Relaxed structures from a DFT study of O on Te's site in Sb2Te3 (R-3m)

They can include metastable forms and reference structures, such as a clean host or a free molecule. Learned potentials proposed many of the starting structures, and made any amorphous part.

A periodic cell (OSb20Te29), relaxed in r2SCAN+rVV10:
50
Lattice="10.7161 -3.7122 0 -4.2864 2.4748 -10.3073 0 14.8487 0" pbc="T T T"
Te 4.323 2.417 -10.278
Te -0.028 2.459 -10.26
Te -2.192 6.132 -10.281
Te 2.126 6.159 -10.284
Te -4.276 9.905 -10.295
Te 0.015 9.885 -10.289
Te 4.32 9.964 -10.248
Te -2.148 13.652 -10.246
Sb -0.038 12.346 -8.453
Sb 2.13 1.27 -8.387
Sb 4.249 4.932 -8.4
Sb -2.106 8.608 -8.4
Sb 2.195 8.629 -8.414
Sb -0.009 4.969 -8.297
Sb 6.438 8.648 -8.305
Sb 6.39 1.271 -8.155
Sb -2.14 16.138 -8.2
Sb 4.291 12.361 -8.143
Te -2.131 11.095 -6.667
Te 2.139 3.724 -6.646
Te 6.416 3.667 -6.624
Te 4.279 7.383 -6.644
Te 0.019 7.457 -6.646
Te 2.161 11.141 -6.645
Te -0.088 14.926 -6.64
Te 4.198 0.058 -6.481
Te -2.133 3.78 -6.486
Te 6.399 11.111 -6.518
Te 8.575 9.843 -3.772
Te 2.214 13.552 -3.77
Te 0.017 2.502 -3.732
Te 6.532 -1.319 -3.617
Te 4.264 2.41 -3.623
Te 8.59 2.521 -3.611
Te 2.142 6.189 -3.64
Te 6.43 6.156 -3.638
Te 4.312 9.879 -3.635
Te 0.021 9.994 -3.597
Sb 8.826 -2.636 -1.995
Sb 1.802 1.02 -1.962
Sb 6.409 1.214 -1.991
Sb 4.223 4.861 -1.988
Sb 6.424 8.642 -1.96
Sb 2.105 8.754 -1.957
Sb 0.019 12.761 -1.983
Sb -0.005 4.995 -1.936
Sb 8.6 5.03 -1.931
Sb 4.389 12.362 -1.897
O 0.041 14.832 -1.318
Te 6.468 11.121 0.001

A periodic cell (OSb20Te29, charge +2), relaxed in r2SCAN+rVV10:
50
Lattice="10.7161 -3.7122 0 -4.2864 2.4748 -10.3073 0 14.8487 0" pbc="T T T"
Te 0.016 9.87 -10.282
Te 4.34 2.383 -10.202
Te -2.157 6.1 -10.215
Te 2.124 6.144 -10.244
Te 4.314 9.927 -10.213
Te -2.154 13.616 -10.237
Te 0.153 2.367 -10.147
Sb 0.012 12.373 -8.45
Sb 2.204 1.234 -8.325
Sb 4.233 4.95 -8.297
Sb -2.099 8.609 -8.3
Sb 2.229 8.642 -8.338
Sb 6.462 8.596 -8.322
Sb 0.002 4.941 -8.201
Sb 4.339 12.338 -8.156
Sb -2.16 16.067 -8.172
Sb 6.263 1.316 -8.134
Te -0.083 14.859 -6.656
Te 2.203 3.71 -6.572
Te 0.029 7.43 -6.596
Te 4.294 7.406 -6.603
Te -2.126 11.084 -6.648
Te 2.197 11.173 -6.626
Te 6.378 3.672 -6.54
Te 6.419 11.048 -6.529
Te 4.257 0.003 -6.419
Te -2.049 3.68 -6.339
Te -0.339 2.653 -4.109
Te 8.57 9.821 -3.796
Te 6.315 -1.3 -3.746
Te 2.214 13.562 -3.721
Te 8.531 2.55 -3.574
Te 6.377 6.082 -3.6
Te 2.149 6.187 -3.623
Te 4.31 9.821 -3.614
Te 0.015 9.913 -3.634
Te 4.109 2.344 -3.497
Sb 8.625 -2.446 -2.318
O 0.337 1.485 -2.338
Sb 0.032 12.364 -2.208
Sb -0.053 5.014 -2.049
Sb 6.354 1.177 -1.892
Sb 4.164 4.918 -1.854
Sb 6.451 8.624 -1.944
Sb 4.34 12.274 -1.933
Sb 8.505 4.967 -1.834
Sb 2.162 8.662 -1.843
Sb 2.167 1.015 -1.714
Te 0.012 7.364 -0.006
Te 6.498 11.103 -0.011

A periodic cell (OSb20Te29, charge -2), relaxed in r2SCAN+rVV10:
50
Lattice="10.7161 -3.7122 0 -4.2864 2.4748 -10.3073 0 14.8487 0" pbc="T T T"
Te 4.386 2.392 -10.265
Te -2.195 6.133 -10.262
Te 2.127 6.187 -10.289
Te 6.43 6.23 -10.289
Te 4.316 10.018 -10.265
Te -2.175 13.748 -10.252
Te 2.185 13.655 -10.299
Te -0.038 2.486 -10.23
Sb 6.53 0.601 -8.417
Sb 2.176 8.682 -8.391
Sb -0.045 12.476 -8.388
Sb 2.108 1.244 -8.333
Sb 4.389 4.85 -8.292
Sb 0.078 5.007 -8.349
Sb -2.21 8.577 -8.31
Sb 6.444 8.698 -8.337
Sb 4.317 12.434 -8.15
Sb -2.382 16.407 -8.242
Te 4.264 7.465 -6.668
Te 2.125 11.148 -6.665
Te -2.153 11.164 -6.676
Te 2.168 3.751 -6.617
Te 6.412 3.781 -6.584
Te 0.002 7.474 -6.641
Te -0.017 14.893 -6.641
Te 4.335 0.078 -6.53
Te -2.13 3.837 -6.467
Te 6.384 11.193 -6.536
Te 0.051 2.523 -3.757
Te 8.553 9.875 -3.796
Te 2.235 13.561 -3.806
Te 6.523 -1.294 -3.6
Te 4.286 2.407 -3.59
Te 8.564 2.538 -3.573
Te 2.14 6.239 -3.61
Te 6.401 6.211 -3.619
Te 4.293 9.93 -3.622
Te -0.007 9.97 -3.629
Sb 0.009 12.743 -2.057
Sb 8.875 -2.656 -1.999
Sb 1.844 1.032 -1.994
Sb 6.438 1.189 -1.907
Sb 4.225 4.862 -1.912
Sb -0.012 4.989 -1.916
Sb 8.572 5.079 -1.926
Sb 6.352 8.635 -1.897
Sb 2.1 8.77 -1.907
Sb 4.371 12.395 -1.917
O 0.023 14.839 -1.414
Te 4.277 7.464 -0.003

A periodic cell (OSb20Te29), relaxed in r2SCAN+rVV10:
50
Lattice="10.7161 -3.7122 0 -4.2864 2.4748 -10.3073 0 14.8487 0" pbc="T T T"
Te 0.035 2.478 -10.289
Te 4.381 2.529 -10.187
Sb -2.135 8.664 -8.378
Sb 2.098 8.655 -8.444
Sb 0.037 12.376 -8.359
Sb 4.286 12.369 -8.396
Sb -2.136 16.147 -8.438
Sb 2.15 1.22 -8.297
Sb 6.473 1.219 -8.272
Sb 0.014 4.963 -8.307
Sb 6.384 8.621 -8.298
Sb 4.28 4.979 -8.245
Te 2.118 11.137 -6.683
Te 6.432 11.138 -6.725
Te -2.164 11.152 -6.663
Te -0.028 14.868 -6.657
Te 4.324 -0.052 -6.589
Te -2.136 3.677 -6.583
Te 2.151 3.743 -6.582
Te 6.444 3.744 -6.602
Te -0.003 7.469 -6.644
Te 4.24 7.504 -6.597
Te 4.378 2.329 -3.708
Te 8.647 2.388 -3.718
Te 0.016 2.481 -3.673
Te 2.207 6.117 -3.74
Te 6.458 6.165 -3.72
Te -0.007 9.891 -3.736
Te 4.285 9.935 -3.701
Te 8.504 9.997 -3.703
Te 2.114 13.598 -3.703
O 6.965 -0.882 -2.786
Sb 8.568 4.934 -2.051
Sb 2.1 8.624 -2.083
Sb -0.126 12.475 -2.053
Sb 8.384 -2.111 -2
Sb 6.612 0.976 -2.026
Sb 2.167 1.233 -2.004
Sb 4.356 4.848 -2.004
Sb 0.078 4.969 -2.003
Sb 6.434 8.7 -2.024
Sb 4.132 12.319 -1.905
Te 0.03 7.444 -0.054
Te 8.57 7.421 -0.071
Te 2.151 11.162 -0.139
Te 10.673 -3.661 -0.047
Te 2.187 3.686 -0.006
Te 6.46 3.66 -0.01
Te 4.279 7.4 -0.048
Te 6.412 11.163 -0.003

A periodic cell (OSb20Te29, charge +2), relaxed in r2SCAN+rVV10:
50
Lattice="10.7161 -3.7122 0 -4.2864 2.4748 -10.3073 0 14.8487 0" pbc="T T T"
Te 4.267 2.475 -10.275
Te -2.177 6.179 -10.295
Te 6.436 13.564 -10.279
Sb -2.183 8.676 -8.371
Sb 4.279 12.34 -8.354
Sb 2.17 1.18 -8.259
Sb 6.388 1.273 -8.34
Sb -0.093 4.946 -8.281
Sb 4.252 4.872 -8.273
Sb 6.333 8.596 -8.303
Sb -0.012 12.363 -8.329
Sb -2.167 16.092 -8.308
Sb 2.08 8.715 -8.223
Te 6.399 11.133 -6.651
Te -2.202 11.156 -6.653
Te 4.26 -0.036 -6.592
Te -2.233 3.732 -6.604
Te 2.093 3.7 -6.595
Te 6.393 3.737 -6.616
Te 4.205 7.419 -6.594
Te -0.056 7.46 -6.612
Te 2.1 11.168 -6.591
Te -0.029 14.816 -6.611
Te -0.162 2.613 -3.839
Te 8.54 2.507 -3.682
Te 2.084 6.127 -3.727
Te 6.399 6.188 -3.731
Te -0.017 9.87 -3.741
Te 4.243 9.87 -3.679
Te 8.553 9.903 -3.675
O 8.578 -1.294 -3.551
Te 4.288 2.465 -3.626
Te 2.117 13.59 -3.647
Sb 8.54 5.014 -2.063
Sb -0.052 4.984 -1.995
Sb 4.222 4.988 -2.003
Sb 2.067 8.588 -2.008
Sb 6.391 8.654 -1.991
Sb -0.093 12.345 -2.03
Sb 8.605 -2.534 -1.903
Sb 6.44 1.465 -1.861
Sb 4.094 12.222 -1.923
Sb 2.227 1.148 -1.837
Te 6.406 3.714 -0.055
Te 2.136 11.121 -0.064
Te 4.227 0.002 -0.023
Te 10.672 3.741 -0.017
Te 4.249 7.421 -0.024
Te 8.543 7.428 -0.037
Te 6.369 11.125 -0.005

A periodic cell (OSb20Te29), relaxed in r2SCAN+rVV10:
50
Lattice="10.7161 -3.7122 0 -4.2864 2.4748 -10.3073 0 14.8487 0" pbc="T T T"
Te -0.022 2.509 -10.254
Te 2.129 13.576 -10.288
Te 4.34 2.5 -10.234
Sb 6.446 8.627 -8.47
Sb -2.144 8.639 -8.408
Sb 2.126 8.67 -8.403
Sb -0.038 12.34 -8.36
Sb 4.328 12.342 -8.371
Sb -2.164 16.068 -8.378
Sb 2.139 1.241 -8.281
Sb 6.448 1.216 -8.281
Sb -0.021 5.004 -8.276
Sb 4.275 4.975 -8.278
Te 4.292 7.495 -6.665
Te -2.18 11.136 -6.682
Te 2.118 11.114 -6.68
Te 6.43 11.101 -6.704
Te 4.307 -0.056 -6.589
Te -2.192 3.679 -6.581
Te 2.135 3.742 -6.577
Te 6.426 3.735 -6.616
Te -0.021 7.48 -6.621
Te -0.05 14.844 -6.643
Te 4.358 2.339 -3.688
Te 8.571 2.345 -3.713
Te -0.052 2.445 -3.696
Te 2.185 6.145 -3.748
Te 6.45 6.137 -3.741
Te 0.021 9.894 -3.737
Te 4.364 9.976 -3.708
Te 8.524 9.972 -3.679
Te 2.193 13.628 -3.71
O 6.457 -1.202 -2.497
Sb 2.105 1.237 -2.066
Sb 0.028 4.938 -2.074
Sb 8.573 4.903 -2.062
Sb 2.168 8.704 -2.067
Sb 6.43 8.665 -2.091
Sb 4.297 4.875 -2.026
Sb -0.007 12.438 -2.048
Sb 8.289 -2.267 -1.899
Sb 6.442 0.985 -1.889
Sb 4.586 12.58 -1.946
Te 10.631 -3.659 -0.087
Te 6.443 3.607 -0.075
Te 0.031 7.42 -0.073
Te 8.585 7.402 -0.075
Te 2.24 11.208 -0.14
Te 2.155 3.682 -0.009
Te 4.279 7.394 -0.048

A periodic cell (OSb38Te56), relaxed in r2SCAN+rVV10:
95
Lattice="-4.2864 9.8991 -10.3073 -15.0026 3.7122 0 -4.2864 12.3739 10.3073" pbc="T T T"
Sb -17.175 12.311 -8.344
Sb -12.882 12.369 -8.349
Sb -8.615 12.368 -8.336
Te -4.28 7.419 -6.655
Te -15.015 11.119 -6.676
Te -6.422 11.12 -6.654
Te -12.872 14.837 -6.652
Te -10.721 11.143 -6.648
Te -17.203 14.812 -6.61
Te -8.588 14.85 -6.638
Te -10.734 6.19 -3.652
Te -6.464 6.199 -3.612
Te -12.919 9.946 -3.649
Te -8.592 9.869 -3.613
Te -17.216 9.98 -3.649
Te -6.379 13.505 -3.643
Te -10.713 13.609 -3.613
Te -15.023 13.672 -3.609
Te -17.107 17.284 -3.614
Te -12.822 17.332 -3.635
Te -8.538 17.29 -3.623
O -18.763 13.947 -2.763
Sb -8.606 4.881 -1.981
Sb -12.878 4.958 -1.971
Sb -4.268 4.998 -1.985
Sb -15.094 8.748 -1.975
Sb -10.817 8.685 -1.979
Sb -8.531 12.361 -1.983
Sb -17.349 12.724 -1.969
Sb -19.11 15.789 -1.971
Sb -6.374 15.987 -1.969
Sb -14.922 16.132 -1.961
Sb -8.554 19.785 -1.954
Sb -12.882 12.41 -1.924
Sb -10.666 16.08 -1.939
Sb -17.126 19.77 -1.928
Sb -12.828 19.812 -1.935
Sb -6.608 8.568 -1.806
Te -10.723 3.696 -0.013
Te -6.435 3.711 0.017
Te -2.153 3.724 0.013
Te -12.896 7.434 -0.019
Te -8.594 7.429 -0.046
Te -4.296 7.43 0.048
Te -10.733 11.141 0.007
Te -6.426 11.124 0.049
Te -15.07 11.191 0.01
Te -12.844 14.846 0.041
Te -8.556 14.826 0.021
Te -19.259 18.479 0.019
Te -10.703 18.548 0.023
Te -14.986 18.568 0.046
Te -21.428 22.231 -0.001
Te -17.141 22.25 0.006
Te -12.856 22.277 0.015
Te -17.064 14.892 0.138
Sb -12.9 9.893 1.912
Sb -19.304 20.985 1.932
Sb -10.819 6.149 2.045
Sb -15.063 6.173 1.971
Sb -6.412 6.17 2.001
Sb -17.163 9.904 1.969
Sb -8.576 9.926 2
Sb -4.293 9.89 2.011
Sb -14.976 13.574 2.039
Sb -10.731 13.586 1.981
Sb -6.422 13.591 1.986
Sb -12.868 17.307 2
Sb -8.586 17.279 1.973
Sb -15.01 21.031 1.978
Sb -10.726 21.013 1.965
Sb -17.149 17.364 2.052
Te -15.007 8.654 3.639
Te -10.74 8.661 3.643
Te -6.44 8.661 3.684
Te -12.82 12.326 3.684
Te -17.134 12.359 3.695
Te -8.572 12.364 3.68
Te -19.278 16.092 3.699
Te -14.972 16.092 3.707
Te -10.701 16.073 3.673
Te -6.413 16.069 3.655
Te -17.14 19.847 3.695
Te -12.84 19.807 3.665
Te -14.984 11.09 6.678
Te -10.699 11.122 6.694
Te -6.423 11.138 6.678
Te -17.145 14.83 6.669
Te -12.863 14.81 6.66
Te -8.573 14.858 6.674
Te -19.306 18.588 6.672
Sb -6.412 13.632 8.348
Sb -15.004 13.581 8.364
Sb -10.691 13.61 8.361
Te -19.284 16.083 10.3

A periodic cell (OSb38Te56), relaxed in r2SCAN+rVV10:
95
Lattice="-4.2864 9.8991 -10.3073 -15.0026 3.7122 0 -4.2864 12.3739 10.3073" pbc="T T T"
Sb -17.165 12.316 -8.334
Sb -12.877 12.378 -8.329
Sb -8.601 12.375 -8.307
Te -4.284 7.445 -6.608
Te -15.025 11.124 -6.63
Te -6.404 11.115 -6.601
Te -10.726 11.151 -6.605
Te -17.207 14.813 -6.605
Te -12.886 14.838 -6.609
Te -8.594 14.848 -6.597
Te -10.733 6.185 -3.691
Te -6.462 6.191 -3.661
Te -12.916 9.945 -3.684
Te -8.594 9.869 -3.657
Te -17.209 9.98 -3.688
Te -6.386 13.512 -3.689
Te -10.712 13.602 -3.654
Te -15.021 13.665 -3.658
Te -17.105 17.278 -3.662
Te -12.819 17.331 -3.669
Te -8.546 17.287 -3.663
O -18.759 13.934 -2.796
Sb -8.611 4.884 -2.003
Sb -12.889 4.951 -1.992
Sb -4.285 4.998 -2.006
Sb -15.094 8.74 -1.99
Sb -10.819 8.676 -2
Sb -8.537 12.353 -2.003
Sb -17.354 12.706 -2.002
Sb -19.118 15.77 -2.001
Sb -6.386 15.98 -1.993
Sb -14.936 16.122 -1.989
Sb -10.676 16.07 -1.955
Sb -12.842 19.804 -1.952
Sb -8.565 19.777 -1.974
Sb -12.889 12.402 -1.942
Sb -17.138 19.76 -1.949
Sb -6.596 8.578 -1.843
Te -8.565 7.442 -0.073
Te -10.719 3.706 -0.011
Te -6.434 3.71 0.024
Te -2.161 3.726 0.01
Te -12.881 7.432 -0.014
Te -4.304 7.436 0.05
Te -10.733 11.139 0.008
Te -15.069 11.184 0.013
Te -12.841 14.844 0.047
Te -8.554 14.83 0.029
Te -19.267 18.483 0.021
Te -10.704 18.55 0.024
Te -14.987 18.568 0.049
Te -21.43 22.228 0.001
Te -17.143 22.249 0.007
Te -12.858 22.279 0.017
Te -6.423 11.118 0.053
Te -17.068 14.89 0.124
Sb -12.893 9.899 1.933
Sb -15.058 6.186 1.98
Sb -6.407 6.179 2.012
Sb -17.158 9.909 1.994
Sb -8.565 9.919 2.016
Sb -4.276 9.901 2.029
Sb -10.715 13.59 2.001
Sb -6.412 13.596 2.011
Sb -12.856 17.315 2.022
Sb -8.578 17.288 2.004
Sb -19.295 20.997 1.962
Sb -15 21.044 1.999
Sb -10.712 21.024 1.99
Sb -10.82 6.15 2.094
Sb -14.964 13.581 2.059
Sb -17.139 17.37 2.067
Te -15.015 8.65 3.679
Te -10.749 8.654 3.687
Te -6.435 8.662 3.714
Te -12.826 12.332 3.723
Te -17.133 12.36 3.734
Te -8.569 12.356 3.718
Te -19.279 16.096 3.74
Te -14.978 16.093 3.744
Te -10.705 16.074 3.719
Te -6.422 16.075 3.699
Te -17.142 19.843 3.734
Te -12.843 19.811 3.705
Te -14.982 11.088 6.641
Te -6.421 11.131 6.643
Te -17.141 14.832 6.633
Te -12.86 14.807 6.623
Te -8.573 14.858 6.638
Te -19.305 18.587 6.634
Te -10.704 11.119 6.656
Sb -15.012 13.578 8.347
Sb -10.701 13.605 8.344
Sb -6.425 13.624 8.332
Te -4.285 12.37 10.295

A periodic cell (OSb20Te29), relaxed in HSE06:
50
Lattice="10.7161 -3.7122 0 -4.2864 2.4748 -10.3073 0 14.8487 0" pbc="T T T"
Te 0.025 2.472 -10.294
Te 2.167 6.147 -10.303
Te 4.393 2.528 -10.207
Sb 2.072 8.662 -8.472
Sb -2.134 16.152 -8.453
Sb 0.026 4.969 -8.354
Sb -2.121 8.668 -8.39
Sb 0.055 12.381 -8.356
Sb 4.281 12.373 -8.4
Sb 2.14 1.219 -8.32
Sb 6.475 1.202 -8.272
Sb 6.387 8.606 -8.263
Sb 4.294 4.982 -8.227
Te 6.426 11.131 -6.759
Te 0.001 7.452 -6.685
Te -2.153 11.135 -6.68
Te 2.113 11.143 -6.706
Te -0.016 14.88 -6.694
Te 4.303 -0.046 -6.635
Te -2.124 3.676 -6.641
Te 2.153 3.743 -6.628
Te 6.449 3.722 -6.636
Te 4.262 7.482 -6.618
Te 4.359 2.345 -3.66
Te 8.654 2.41 -3.674
Te 2.211 6.123 -3.714
Te 6.463 6.15 -3.677
Te -0.015 9.87 -3.701
Te 4.27 9.906 -3.686
Te 8.508 9.948 -3.687
Te 2.081 13.6 -3.679
Te 0.02 2.505 -3.636
O 7.006 -0.832 -2.786
Sb 2.081 8.62 -2.083
Sb 8.386 -2.055 -1.981
Sb 6.636 0.989 -2.012
Sb 2.162 1.24 -1.994
Sb 4.363 4.842 -1.978
Sb 0.089 4.995 -2.004
Sb 8.574 4.958 -2.023
Sb 6.441 8.702 -2.024
Sb -0.149 12.489 -2.045
Sb 4.074 12.287 -1.91
Te 8.563 7.422 -0.061
Te 2.157 11.152 -0.149
Te 10.668 -3.673 -0.041
Te 2.181 3.682 0
Te 0.04 7.442 -0.042
Te 4.287 7.39 -0.021
Te 6.409 11.155 -0.005

A periodic cell (OSb20Te29, charge +2), relaxed in HSE06:
50
Lattice="10.7161 -3.7122 0 -4.2864 2.4748 -10.3073 0 14.8487 0" pbc="T T T"
Te 4.271 2.473 -10.275
Te -2.181 6.182 -10.293
Te -4.27 17.277 -10.268
Sb 6.396 1.271 -8.356
Sb -2.179 8.679 -8.384
Sb 4.287 12.334 -8.365
Sb 2.168 1.179 -8.26
Sb -0.099 4.946 -8.297
Sb 4.262 4.853 -8.291
Sb 6.33 8.575 -8.3
Sb -0.006 12.363 -8.343
Sb -2.164 16.104 -8.305
Sb 2.083 8.722 -8.23
Te 4.238 -0.026 -6.651
Te 6.394 3.738 -6.654
Te 6.402 11.132 -6.71
Te -2.199 11.153 -6.68
Te -2.217 3.736 -6.632
Te 2.092 3.711 -6.634
Te 4.216 7.422 -6.629
Te -0.046 7.459 -6.644
Te 2.099 11.149 -6.629
Te -0.024 14.81 -6.647
Te -0.188 2.64 -3.804
Te 8.551 2.54 -3.654
Te 2.089 6.134 -3.703
Te 6.394 6.188 -3.691
Te -0.022 9.874 -3.704
Te 4.282 2.48 -3.594
Te 4.232 9.853 -3.645
Te 8.55 9.877 -3.639
Te 2.108 13.571 -3.615
O 8.574 -1.31 -3.508
Sb -0.055 5 -1.993
Sb 4.215 4.991 -1.997
Sb 8.539 5.031 -2.046
Sb 2.055 8.584 -1.989
Sb 6.386 8.652 -1.968
Sb -0.105 12.346 -2.016
Sb 8.626 -2.551 -1.885
Sb 6.443 1.507 -1.863
Sb 4.052 12.188 -1.907
Sb 2.253 1.126 -1.806
Te 6.402 3.691 -0.072
Te 2.141 11.129 -0.068
Te 4.22 0.017 -0.03
Te 10.687 3.752 -0.007
Te 4.247 7.419 -0.024
Te 8.546 7.435 -0.031
Te 6.378 11.128 -0.007

A periodic cell (OSb20Te29), relaxed in DD-RSH-CAM:
50
Lattice="10.7161 -3.7122 0 -4.2864 2.4748 -10.3073 0 14.8487 0" pbc="T T T"
Te 0.03 2.474 -10.292
Te 4.393 2.53 -10.191
Sb 2.093 8.651 -8.451
Sb -2.127 8.658 -8.381
Sb 0.045 12.38 -8.356
Sb 4.282 12.373 -8.392
Sb -2.13 16.15 -8.441
Sb 2.14 1.23 -8.305
Sb 6.476 1.21 -8.268
Sb 0.025 4.968 -8.327
Sb 6.389 8.606 -8.288
Sb 4.287 4.98 -8.24
Te 6.43 11.126 -6.76
Te -0.002 7.461 -6.653
Te -2.154 11.141 -6.668
Te 2.114 11.133 -6.688
Te -0.025 14.875 -6.664
Te 4.299 -0.034 -6.616
Te -2.12 3.693 -6.617
Te 6.444 3.739 -6.608
Te 2.147 3.756 -6.585
Te 4.248 7.495 -6.6
Te 4.381 2.328 -3.687
Te 8.648 2.393 -3.703
Te 0.018 2.496 -3.653
Te 2.21 6.114 -3.743
Te 6.458 6.152 -3.708
Te -0.013 9.877 -3.726
Te 4.277 9.918 -3.702
Te 8.512 9.984 -3.695
Te 2.106 13.6 -3.698
O 6.983 -0.856 -2.764
Sb 2.09 8.621 -2.085
Sb -0.132 12.474 -2.054
Sb 8.371 -2.08 -1.996
Sb 6.623 0.969 -2.02
Sb 2.166 1.234 -2
Sb 4.352 4.848 -1.996
Sb 8.565 4.944 -2.039
Sb 0.081 4.985 -2.003
Sb 6.435 8.701 -2.031
Sb 4.098 12.299 -1.903
Te 8.569 7.425 -0.067
Te 2.149 11.158 -0.146
Te 10.678 -3.67 -0.042
Te 2.181 3.683 -0.005
Te 6.456 3.666 -0.004
Te 0.036 7.446 -0.049
Te 4.285 7.397 -0.039
Te 6.41 11.157 -0.005

A periodic cell (OSb20Te29, charge +2), relaxed in DD-RSH-CAM:
50
Lattice="10.7161 -3.7122 0 -4.2864 2.4748 -10.3073 0 14.8487 0" pbc="T T T"
Te 4.268 2.473 -10.273
Te -2.181 6.181 -10.294
Te 6.44 13.564 -10.271
Sb -2.179 8.676 -8.374
Sb 4.28 12.337 -8.352
Sb 2.161 1.186 -8.251
Sb 6.393 1.27 -8.339
Sb -0.097 4.946 -8.287
Sb 4.26 4.864 -8.28
Sb 6.334 8.578 -8.296
Sb -0.007 12.362 -8.336
Sb -2.161 16.103 -8.304
Sb 2.087 8.716 -8.225
Te 6.402 11.126 -6.693
Te -2.201 11.152 -6.655
Te 4.24 -0.028 -6.621
Te -2.223 3.737 -6.605
Te 2.084 3.716 -6.6
Te 6.395 3.742 -6.625
Te 4.21 7.417 -6.601
Te -0.05 7.46 -6.62
Te 2.096 11.154 -6.602
Te -0.033 14.812 -6.623
Te -0.178 2.633 -3.838
Te 8.542 2.526 -3.677
Te 2.088 6.127 -3.73
Te 6.396 6.185 -3.719
Te -0.017 9.871 -3.732
Te 4.239 9.863 -3.669
Te 8.551 9.889 -3.661
Te 4.282 2.469 -3.619
Te 2.12 13.578 -3.642
O 8.605 -1.317 -3.524
Sb 8.536 5.023 -2.054
Sb -0.055 4.996 -2.004
Sb 4.217 4.985 -2.007
Sb 2.061 8.589 -2.002
Sb 6.388 8.654 -1.98
Sb -0.095 12.346 -2.026
Sb 8.623 -2.542 -1.901
Sb 6.436 1.491 -1.863
Sb 4.069 12.203 -1.91
Sb 2.23 1.139 -1.825
Te 6.403 3.702 -0.064
Te 2.133 11.124 -0.066
Te 4.222 0.011 -0.028
Te 10.683 3.749 -0.014
Te 4.25 7.419 -0.026
Te 8.549 7.434 -0.034
Te 6.373 11.127 -0.001
